Pd3Au3Ag (P63/m)

The starting structure is a calculated one from the Alexandria database (agm003541772).

Method
Our DFT code relaxed the cell in r2SCAN, with our DFT code's soft PAW datasets, plane waves to 500 eV, Gaussian smearing of 0.1 eV. That geometry also served for the hybrid HSE06 (our DFT code). A copy was also relaxed with PBEsol (our DFT code).

Computing times, on virtual CPUs of a shared AMD EPYC server
Method | k-points | One run
r2SCAN (our DFT code) | 5×5×7 | 63 s on 1 CPU
r2SCAN (VASP) | 5×5×7 | not given
PBEsol (our DFT code) | 5×5×7 | 35 s on 1 CPU
r2SCAN+SOC (our DFT code) | 5×5×7 | 68 s on 2 CPUs
HSE06 (our DFT code) | 5×5×7 | 36 s on 12 CPUs
One run is the wall time to compute the 14-atom cell from scratch, at fixed geometry with those k-points, plus any analysis of its bands, orbitals and charges, which differs between methods.

HSE06 tends to make a metal's bands too wide and its moments too large, so a GGA is often nearer to measurement. The density of states is a broadened average over interpolated bands, and can be 20% or more from the value at the Fermi level itself.

Structure
The crystal is hexagonal (P63/m). Its primitive cell in POSCAR format:
Pd3Au3Ag
1.0
7.5019 0 0
-3.7509 6.4968 0
0 0 4.7032
Pd Ag Au
6 2 6
Direct
0.4763 0.0947 0.25
0.5237 0.9053 0.75
0.3816 0.4763 0.75
0.6184 0.5237 0.25
0.9053 0.3816 0.25
0.0947 0.6184 0.75
0.3333 0.6667 0.25
0.6667 0.3333 0.75
0.044 0.8018 0.25
0.956 0.1982 0.75
0.2423 0.044 0.75
0.7577 0.956 0.25
0.1982 0.2423 0.25
0.8018 0.7577 0.75

Properties
Property | Method and value
Formation energy (eV/atom) | r2SCAN gives −0.085, PBEsol gives −0.057
Volume per atom (Å³) | r2SCAN gives 16.37, PBEsol gives 15.90
Bulk modulus (GPa) | PBEsol gives 176
Density of states within 0.4 eV of E_F (states/eV per atom) | r2SCAN gives 0.61, HSE06 gives 0.30, PBEsol gives 0.75
Shear modulus (GPa) | PBEsol gives 46
Debye temperature from elasticity (K) | PBEsol gives 234

It has no band gap in r2SCAN, and the states at the Fermi level are mainly Pd d. It has none in HSE06 either.

Stability
At 0 K, PBEsol finds no imaginary vibration at the zone centre.